Relaxed structures: In5AlAs6

In In5AlAs6, one In atom in 15 (site 1 of 5) was replaced by Cd or Pb. All runs used one cell of 36 atoms, in which the atoms and the lattice relaxed.

Cd substituting for In (site 1 of 5) in In5AlAs6 (P3m1), 1 in 15, relaxed in LDA (GPAW):
{"group": "P31m", "cell": {"a": 7.281, "c": 20.594}, "sites": [["Al", "3c", 0, 0.333, 0.6257], ["As", "1a", 0, 0, 0.3379], ["As", "1a", 0, 0, 0.8301], ["As", "2b", "1/3", "2/3", 0.3377], ["As", "2b", "1/3", "2/3", 0.8301], ["As", "3c", 0, 0.3303, 0.9983], ["As", "3c", 0, 0.3333, 0.5073], ["As", "3c", 0, 0.666, 0.6588], ["As", "3c", 0, 0.6682, 0.1682], ["Cd", "1a", 0, 0, 0.9549], ["In", "1a", 0, 0, 0.4638], ["In", "2b", "1/3", "2/3", 0.4638], ["In", "2b", "1/3", "2/3", 0.957], ["In", "3c", 0, 0.3353, 0.1234], ["In", "3c", 0, 0.6668, 0.294], ["In", "3c", 0, 0.6688, 0.7863]]}

Pb substituting for In (site 1 of 5) in In5AlAs6 (P3m1), 1 in 15, spin-polarized, relaxed in LDA (GPAW):
{"group": "P31m", "cell": {"a": 7.317, "c": 20.734}, "sites": [["Al", "3c", 0, 0.3331, 0.624], ["As", "1a", 0, 0, 0.3388], ["As", "1a", 0, 0, 0.824], ["As", "2b", "1/3", "2/3", 0.3382], ["As", "2b", "1/3", "2/3", 0.8282], ["As", "3c", 0, 0.3335, 0.5067], ["As", "3c", 0, 0.3484, 0.0017], ["As", "3c", 0, 0.6659, 0.6573], ["As", "3c", 0, 0.6678, 0.17], ["In", "1a", 0, 0, 0.4641], ["In", "2b", "1/3", "2/3", 0.4637], ["In", "2b", "1/3", "2/3", 0.9536], ["In", "3c", 0, 0.3348, 0.1275], ["In", "3c", 0, 0.6641, 0.7835], ["In", "3c", 0, 0.6674, 0.2958], ["Pb", "1a", 0, 0, 0.9559]]}
